Relaxed structures: Pd3Co2In2

Biaxial strain was applied to Pd3Co2In2 in the (100) plane. Positive strain is tensile. Indices refer to the conventional cell of the ordered crystal (C2/m). The atoms and the rest of the lattice relaxed, so that the only stress is the imposed one.

Pd3Co2In2 (C2/m), -3% biaxial strain in the (100) plane, spin-polarized, relaxed in PBEsol (VASP):
{"group": "C2/m", "cell": {"a": 8.786, "b": 3.954, "c": 5.927, "beta": 97.72}, "sites": [["Co", "4i", 0.1184, 0, 0.4366], ["In", "4i", 0.2, 0.5, 0.1769], ["Pd", "2a", 0, 0, 0], ["Pd", "4i", 0.0896, 0.5, 0.7045]]}

Pd3Co2In2 (C2/m), -1.5% biaxial strain in the (100) plane, spin-polarized, relaxed in PBEsol (VASP):
{"group": "C2/m", "cell": {"a": 8.631, "b": 4.015, "c": 6.018, "beta": 98.47}, "sites": [["Co", "4i", 0.1191, 0, 0.4368], ["In", "4i", 0.2004, 0.5, 0.1753], ["Pd", "2a", 0, 0, 0], ["Pd", "4i", 0.09, 0.5, 0.704]]}

Pd3Co2In2 (C2/m), +1.5% biaxial strain in the (100) plane, spin-polarized, relaxed in PBEsol (VASP):
{"group": "C2/m", "cell": {"a": 8.329, "b": 4.137, "c": 6.202, "beta": 100.64}, "sites": [["Co", "4i", 0.1204, 0, 0.4378], ["In", "4i", 0.2013, 0.5, 0.1712], ["Pd", "2a", 0, 0, 0], ["Pd", "4i", 0.0909, 0.5, 0.7039]]}

Pd3Co2In2 (C2/m), +3% biaxial strain in the (100) plane, spin-polarized, relaxed in PBEsol (VASP):
{"group": "C2/m", "cell": {"a": 8.184, "b": 4.198, "c": 6.294, "beta": 101.98}, "sites": [["Co", "4i", 0.1209, 0, 0.4382], ["In", "4i", 0.2019, 0.5, 0.169], ["Pd", "2a", 0, 0, 0], ["Pd", "4i", 0.0914, 0.5, 0.7044]]}

Pd3Co2In2 (C2/m), +3% biaxial strain in the (100) plane, other dimensions held, spin-polarized, relaxed in PBEsol (VASP):
{"group": "C2/m", "cell": {"a": 8.486, "b": 4.198, "c": 6.294, "beta": 99.73}, "sites": [["Co", "4i", 0.1177, 0, 0.4378], ["In", "4i", 0.201, 0.5, 0.1737], ["Pd", "2a", 0, 0, 0], ["Pd", "4i", 0.0912, 0.5, 0.7026]]}
